Relaxed structures: PtSSe

One point defect at a time was put into PtSSe: S-on-Se antisite (site 1 of 3); Pt-on-Se antisite (site 2 of 3); Se-on-Pt antisite (next to 6 S). The perfect cell has 36 atoms. Its lattice was held, and the atoms relaxed.

PtSSe (P3m1), relaxed in r2SCAN+rVV10 (VASP):
{"group": "P3m1", "cell": {"a": 3.638, "c": 15.777}, "sites": [["Pt", "1b", "1/3", "2/3", 0.0078], ["Pt", "1b", "1/3", "2/3", 0.3401], ["Pt", "1b", "1/3", "2/3", 0.6494], ["S", "1a", 0, 0, 0.415], ["S", "1c", "2/3", "1/3", 0.265], ["S", "1c", "2/3", "1/3", 0.5733], ["Se", "1a", 0, 0, 0.0933], ["Se", "1a", 0, 0, 0.7341], ["Se", "1c", "2/3", "1/3", 0.9219]]}

A neutral S-on-Se antisite (site 1 of 3) in PtSSe (P3m1), 36-atom cell, relaxed in r2SCAN+rVV10 (VASP):
{"group": "P3m1", "cell": {"a": 7.275, "c": 15.777}, "sites": [["Pt", "1c", "2/3", "1/3", 0.0058], ["Pt", "1c", "2/3", "1/3", 0.3403], ["Pt", "1c", "2/3", "1/3", 0.6511], ["Pt", "3d", 0.165, 0.33, 0.6517], ["Pt", "3d", 0.1666, 0.3332, 0.0065], ["Pt", "3d", 0.1667, 0.3334, 0.3401], ["S", "1a", 0, 0, 0.415], ["S", "1a", 0, 0, 0.7264], ["S", "1b", "1/3", "2/3", 0.265], ["S", "1b", "1/3", "2/3", 0.5789], ["S", "3d", 0.0002, 0.5001, 0.4151], ["S", "3d", 0.3335, 0.1668, 0.2651], ["S", "3d", 0.334, 0.167, 0.5747], ["Se", "1a", 0, 0, 0.092], ["Se", "1b", "1/3", "2/3", 0.9208], ["Se", "3d", 0.3323, 0.1662, 0.9202], ["Se", "3d", 0.5004, 0.0007, 0.0918], ["Se", "3d", 0.5005, 0.0011, 0.7363]]}

A neutral S-on-Se antisite (site 1 of 3) in PtSSe (P3m1), 36-atom cell, relaxed in rev-vdW-DF2 (VASP):
{"group": "P3m1", "cell": {"a": 7.357, "c": 14.904}, "sites": [["Pt", "1a", 0, 0, 0.0052], ["Pt", "1a", 0, 0, 0.3392], ["Pt", "1a", 0, 0, 0.6525], ["Pt", "3d", 0.0001, 0.5, 0.0059], ["Pt", "3d", 0.0037, 0.5018, 0.6532], ["Pt", "3d", 0.5, 0, 0.3391], ["S", "1b", "1/3", "2/3", 0.418], ["S", "1b", "1/3", "2/3", 0.7315], ["S", "1c", "2/3", "1/3", 0.2601], ["S", "1c", "2/3", "1/3", 0.5768], ["S", "3d", 0.1663, 0.3326, 0.5718], ["S", "3d", 0.1666, 0.3332, 0.2602], ["S", "3d", 0.3334, 0.1667, 0.4182], ["Se", "1b", "1/3", "2/3", 0.0962], ["Se", "1c", "2/3", "1/3", 0.9154], ["Se", "3d", 0.1671, 0.3342, 0.9149], ["Se", "3d", 0.3322, 0.1661, 0.7424], ["Se", "3d", 0.3326, 0.1663, 0.0961]]}

A neutral Pt-on-Se antisite (site 2 of 3) in PtSSe (P3m1), 36-atom cell, relaxed in r2SCAN+rVV10 (VASP):
{"group": "P3m1", "cell": {"a": 7.275, "c": 15.777}, "sites": [["Pt", "1a", 0, 0, 0.8924], ["Pt", "1b", "1/3", "2/3", 0.3399], ["Pt", "1b", "1/3", "2/3", 0.6682], ["Pt", "1b", "1/3", "2/3", 0.995], ["Pt", "3d", 0.3316, 0.1658, 0.9935], ["Pt", "3d", 0.333, 0.1665, 0.6628], ["Pt", "3d", 0.3333, 0.1666, 0.3404], ["S", "1a", 0, 0, 0.2652], ["S", "1a", 0, 0, 0.5857], ["S", "1c", "2/3", "1/3", 0.4159], ["S", "3d", 0.0053, 0.5026, 0.5885], ["S", "3d", 0.1669, 0.3338, 0.4153], ["S", "3d", 0.5004, 0.0007, 0.2647], ["Se", "1c", "2/3", "1/3", 0.0804], ["Se", "1c", "2/3", "1/3", 0.7463], ["Se", "3d", 0.0008, 0.5004, 0.9093], ["Se", "3d", 0.1604, 0.3209, 0.7508], ["Se", "3d", 0.1643, 0.3287, 0.0784]]}

A neutral Pt-on-Se antisite (site 2 of 3) in PtSSe (P3m1), 36-atom cell, relaxed in rev-vdW-DF2 (VASP):
{"group": "P3m1", "cell": {"a": 7.357, "c": 14.904}, "sites": [["Pt", "1a", 0, 0, 0.892], ["Pt", "1b", "1/3", "2/3", 0.0006], ["Pt", "1b", "1/3", "2/3", 0.3383], ["Pt", "1b", "1/3", "2/3", 0.6631], ["Pt", "3d", 0.3315, 0.1658, 0.9995], ["Pt", "3d", 0.3333, 0.1666, 0.6578], ["Pt", "3d", 0.3333, 0.1666, 0.3391], ["S", "1a", 0, 0, 0.2603], ["S", "1a", 0, 0, 0.5771], ["S", "1c", "2/3", "1/3", 0.4187], ["S", "3d", 0.0044, 0.5022, 0.5801], ["S", "3d", 0.167, 0.334, 0.4178], ["S", "3d", 0.5006, 0.0013, 0.2596], ["Se", "1c", "2/3", "1/3", 0.091], ["Se", "1c", "2/3", "1/3", 0.7466], ["Se", "3d", 0, 0.5, 0.91], ["Se", "3d", 0.1597, 0.3195, 0.7516], ["Se", "3d", 0.1646, 0.3292, 0.0886]]}

A neutral Se-on-Pt antisite (next to 6 S) in PtSSe (P3m1), 36-atom cell, relaxed in r2SCAN+rVV10 (VASP):
{"group": "P3m1", "cell": {"a": 7.275, "c": 15.777}, "sites": [["Pt", "1a", 0, 0, 0.0053], ["Pt", "1a", 0, 0, 0.6524], ["Pt", "3d", 0.0001, 0.5001, 0.3396], ["Pt", "3d", 0.0005, 0.5002, 0.653], ["Pt", "3d", 0.5002, 0.0003, 0.0048], ["S", "1b", "1/3", "2/3", 0.415], ["S", "1c", "2/3", "1/3", 0.2642], ["S", "1c", "2/3", "1/3", 0.5769], ["S", "3d", 0.167, 0.334, 0.5765], ["S", "3d", 0.1759, 0.3518, 0.2586], ["S", "3d", 0.3492, 0.1746, 0.42], ["Se", "1a", 0, 0, 0.3397], ["Se", "1b", "1/3", "2/3", 0.0902], ["Se", "1b", "1/3", "2/3", 0.7379], ["Se", "1c", "2/3", "1/3", 0.9186], ["Se", "3d", 0.1666, 0.3332, 0.9195], ["Se", "3d", 0.3331, 0.1666, 0.7371], ["Se", "3d", 0.3338, 0.1669, 0.0907]]}

A neutral Se-on-Pt antisite (next to 6 S) in PtSSe (P3m1), 36-atom cell, relaxed in rev-vdW-DF2 (VASP):
{"group": "P3m1", "cell": {"a": 7.357, "c": 14.904}, "sites": [["Pt", "1a", 0, 0, 0.0053], ["Pt", "1a", 0, 0, 0.6533], ["Pt", "3d", 0, 0.5, 0.3384], ["Pt", "3d", 0.0009, 0.5004, 0.6539], ["Pt", "3d", 0.5004, 0.0008, 0.0048], ["S", "1b", "1/3", "2/3", 0.4182], ["S", "1c", "2/3", "1/3", 0.2586], ["S", "1c", "2/3", "1/3", 0.573], ["S", "3d", 0.1671, 0.3341, 0.5734], ["S", "3d", 0.1761, 0.3523, 0.2532], ["S", "3d", 0.3509, 0.1755, 0.4233], ["Se", "1a", 0, 0, 0.3394], ["Se", "1b", "1/3", "2/3", 0.0958], ["Se", "1b", "1/3", "2/3", 0.7437], ["Se", "1c", "2/3", "1/3", 0.9134], ["Se", "3d", 0.1668, 0.3337, 0.9148], ["Se", "3d", 0.3336, 0.1668, 0.7426], ["Se", "3d", 0.3339, 0.1669, 0.0955]]}
